Relaxed structures: MgZn2S3

One point defect at a time was put into MgZn2S3: S vacancy (next to 2 Mg and 2 Zn); S vacancy (next to 1 Mg and 3 Zn); S-on-Zn antisite (site 2 of 2). The perfect cell has 36 atoms. Its lattice was held, and the atoms relaxed.

A neutral S vacancy (next to 2 Mg and 2 Zn) in MgZn2S3 (P31m), 36-atom cell, relaxed in r2SCAN (VASP):
35
Lattice="3.3554 5.8118 -6.3251 3.3554 -5.8118 -6.3251 -6.7109 0 -6.3251" pbc="T T T"
Zn -0.008 0.014 -15.811
S 0.005 -0.008 -13.46
Zn -2.272 -3.923 -12.67
Zn -2.215 0.014 -12.669
Zn 4.533 0.006 -12.67
Zn 1.095 1.925 -12.669
Zn -2.263 3.92 -12.669
Zn 1.112 -1.927 -12.621
S -2.283 -3.91 -10.304
S 1.09 -1.888 -10.286
S -2.168 0.017 -10.316
S 4.528 0.022 -10.304
S 1.069 1.886 -10.316
S -2.282 3.952 -10.333
Mg -3.476 -1.893 -9.616
Mg 3.377 2.064 -9.616
Mg -3.363 1.954 -9.5
Mg -0.01 3.89 -9.5
Mg 0.03 -3.885 -9.42
Mg 3.35 -1.968 -9.42
Zn 0.012 -0.021 -9.434
S -3.386 -1.94 -7.139
S 0.003 -0.005 -7.073
S 3.373 1.962 -7.139
S -3.37 1.948 -7.047
S -0.002 3.892 -7.047
S 0.033 -3.799 -6.927
S 3.273 -1.928 -6.927
Zn -2.252 -0.01 -6.335
Zn 1.135 1.946 -6.335
Zn 1.051 -1.821 -5.866
S -2.107 -0.029 -3.993
S 1.079 1.811 -3.993
Zn 0.212 -0.367 -3.471
S 0.018 -0.031 -0.949

A neutral S vacancy (next to 2 Mg and 2 Zn) in MgZn2S3 (P31m), 36-atom cell, relaxed in PBEsol (GPAW):
35
Lattice="3.3415 5.7876 -6.3021 3.3415 -5.7876 -6.3021 -6.683 0 -6.3021" pbc="T T T"
Zn -0.011 0.018 -15.755
S 0.002 -0.003 -13.415
Zn -2.265 -3.917 -12.621
Zn 1.102 -1.908 -12.578
Zn -2.209 0.025 -12.621
Zn 4.525 0.003 -12.621
Zn 1.082 1.925 -12.621
Zn -2.25 3.898 -12.626
S -2.285 -3.893 -10.272
S 1.085 -1.88 -10.253
S -2.146 0.008 -10.282
S 4.514 0.032 -10.272
S 1.065 1.862 -10.282
S -2.278 3.946 -10.303
Mg -3.519 -1.878 -9.605
Mg 3.386 2.109 -9.605
Mg -3.342 1.941 -9.461
Mg -0.01 3.865 -9.461
Mg 0.025 -3.875 -9.383
Mg 3.344 -1.959 -9.383
Zn 0.017 -0.03 -9.395
S -3.37 -1.927 -7.111
S 3.354 1.955 -7.111
S 0.005 -0.009 -7.044
S -3.355 1.94 -7.004
S -0.002 3.876 -7.004
S 0.033 -3.786 -6.885
S 3.262 -1.922 -6.885
Zn -2.237 -0.008 -6.308
Zn 1.126 1.933 -6.308
Zn 1.052 -1.822 -5.881
S -2.079 -0.037 -3.98
S 1.071 1.782 -3.98
Zn 0.213 -0.37 -3.436
S 0.02 -0.035 -0.954

A neutral S vacancy (next to 1 Mg and 3 Zn) in MgZn2S3 (P31m), 36-atom cell, relaxed in r2SCAN (VASP):
35
Lattice="3.3554 5.8118 -6.3251 3.3554 -5.8118 -6.3251 -6.7109 0 -6.3251" pbc="T T T"
Zn -0.026 0.045 -15.742
S 0.037 0.15 -13.422
Zn 1.059 2.447 -12.8
Zn 1.055 -1.911 -12.678
Zn -2.184 -3.894 -12.61
Zn -2.152 0 -12.607
Zn 4.409 0.059 -12.63
Zn -2.79 3.899 -12.484
S 1.069 1.934 -10.417
S -2.262 -3.916 -10.261
S 1.077 -1.868 -10.338
S -2.166 -0.004 -10.26
S 4.528 0.022 -10.299
S -2.321 3.938 -10.265
Mg 0.056 -3.916 -9.549
Mg 3.339 -1.924 -9.488
Zn 0.034 0.038 -9.511
Mg 3.324 1.984 -9.536
Mg -0.003 3.867 -9.486
Mg -3.394 1.906 -9.422
Mg -3.226 -1.935 -9.217
S 0.027 -3.805 -7.076
S 0.023 -0.052 -7.15
S 3.297 1.905 -7.055
S 3.435 -1.932 -7.036
S -3.317 1.802 -6.999
S -0.029 3.89 -7.046
Zn -2.262 -0.575 -6.48
Zn 1.209 -1.916 -6.286
Zn 1.002 1.891 -6.307
S -2.168 -0.08 -4.098
S 1.055 1.873 -3.974
S 1.224 -1.875 -3.898
Zn -0.023 -0.046 -3.216
S -0.052 0.041 -0.822

A neutral S vacancy (next to 1 Mg and 3 Zn) in MgZn2S3 (P31m), 36-atom cell, relaxed in PBEsol (GPAW):
35
Lattice="3.3415 5.7876 -6.3021 3.3415 -5.7876 -6.3021 -6.683 0 -6.3021" pbc="T T T"
Zn -0.04 0.054 -15.686
S 0.036 0.149 -13.373
Zn 1.059 2.407 -12.759
Zn -2.183 -3.867 -12.556
Zn 1.052 -1.906 -12.633
Zn -2.148 0.003 -12.551
Zn 4.392 0.052 -12.6
Zn -2.785 3.887 -12.444
S 1.057 1.918 -10.402
S 1.065 -1.856 -10.311
S 4.511 0.023 -10.279
S -2.268 -3.895 -10.222
S -2.153 -0.015 -10.22
S -2.328 3.934 -10.231
Mg 0.052 -3.907 -9.517
Mg 3.325 -1.918 -9.458
Zn 0.036 0.038 -9.487
Mg 3.312 1.985 -9.514
Mg -0.012 3.848 -9.458
Mg -3.383 1.894 -9.382
Mg -3.202 -1.927 -9.098
S 0.026 -0.054 -7.136
S 0.029 -3.782 -7.04
S 3.425 -1.92 -7.005
S -3.301 1.784 -6.952
S 3.283 1.89 -7.028
S -0.03 3.868 -7.015
Zn -2.244 -0.535 -6.456
Zn 1.212 -1.897 -6.256
Zn 1.007 1.876 -6.293
S -2.144 -0.087 -4.096
S 1.043 1.852 -3.971
S 1.24 -1.857 -3.887
Zn -0.016 -0.057 -3.197
S -0.054 0.051 -0.825

A neutral S-on-Zn antisite (site 2 of 2) in MgZn2S3 (P31m), 36-atom cell, relaxed in r2SCAN (VASP):
36
Lattice="3.3554 5.8118 -6.3251 3.3554 -5.8118 -6.3251 -6.7109 0 -6.3251" pbc="T T T"
S -0.429 -0.734 -15.692
S 0.022 0.048 -13.19
Zn 4.537 0.016 -12.883
Zn -2.262 3.942 -12.883
Zn 1.133 1.972 -12.602
Zn -2.191 -3.786 -12.549
Zn 1.107 -1.883 -12.537
Zn -2.192 0.022 -12.537
S 4.516 -0.121 -10.487
S -2.371 3.855 -10.487
S -2.272 -3.927 -10.312
S 1.116 1.942 -10.253
S 1.126 -1.855 -10.222
S -2.178 0.053 -10.222
Mg -0.07 -3.825 -9.509
Mg -3.285 -1.968 -9.509
Zn 0.016 0.037 -9.485
Mg 3.426 1.934 -9.52
Mg -0.046 3.939 -9.52
Mg 3.385 -2.011 -9.442
Mg -3.442 1.931 -9.442
S 0.001 0.012 -7.128
S 3.377 1.928 -7.088
S -0.027 3.893 -7.088
S 0.013 -3.835 -7.037
S -3.336 -1.902 -7.037
S 3.38 -1.874 -7.028
S -3.321 1.995 -7.028
Zn 1.114 1.939 -6.391
Zn 1.142 -1.889 -6.319
Zn -2.215 0.049 -6.319
S 1.067 1.857 -4.058
S 1.125 -1.874 -3.984
S -2.193 0.042 -3.984
Zn -0.012 -0.012 -3.228
S 0.047 0.091 -0.883

A neutral S-on-Zn antisite (site 2 of 2) in MgZn2S3 (P31m), 36-atom cell, relaxed in PBEsol (GPAW):
36
Lattice="3.3415 5.7876 -6.3021 3.3415 -5.7876 -6.3021 -6.683 0 -6.3021" pbc="T T T"
S -0.413 -0.707 -15.575
S 0.008 0.023 -13.191
Zn 4.517 0.024 -12.807
Zn -2.246 3.929 -12.807
Zn 1.124 1.956 -12.58
Zn -2.185 -3.776 -12.504
Zn 1.119 -1.893 -12.5
Zn -2.207 0.027 -12.5
S 4.48 -0.088 -10.439
S -2.324 3.84 -10.439
S -2.292 -3.961 -10.274
S 1.115 -1.84 -10.2
S -2.159 0.05 -10.2
S 1.096 1.908 -10.247
Mg -0.08 -3.814 -9.491
Mg -3.271 -1.972 -9.491
Mg 3.399 1.938 -9.489
Mg -0.029 3.917 -9.489
Mg 3.378 -1.988 -9.405
Zn 0.011 0.029 -9.444
Mg -3.418 1.936 -9.405
S 0.005 0.017 -7.11
S 0.009 -3.818 -7.014
S -3.319 -1.897 -7.015
S 3.359 -1.871 -6.986
S 3.361 1.929 -7.05
S -3.308 1.978 -6.986
S -0.018 3.88 -7.05
Zn 1.112 1.935 -6.366
Zn 1.126 -1.878 -6.3
Zn -2.197 0.041 -6.3
S 1.111 -1.846 -3.979
S -2.162 0.044 -3.979
S 1.064 1.853 -4.05
Zn -0.002 0.005 -3.198
S 0.048 0.092 -0.87
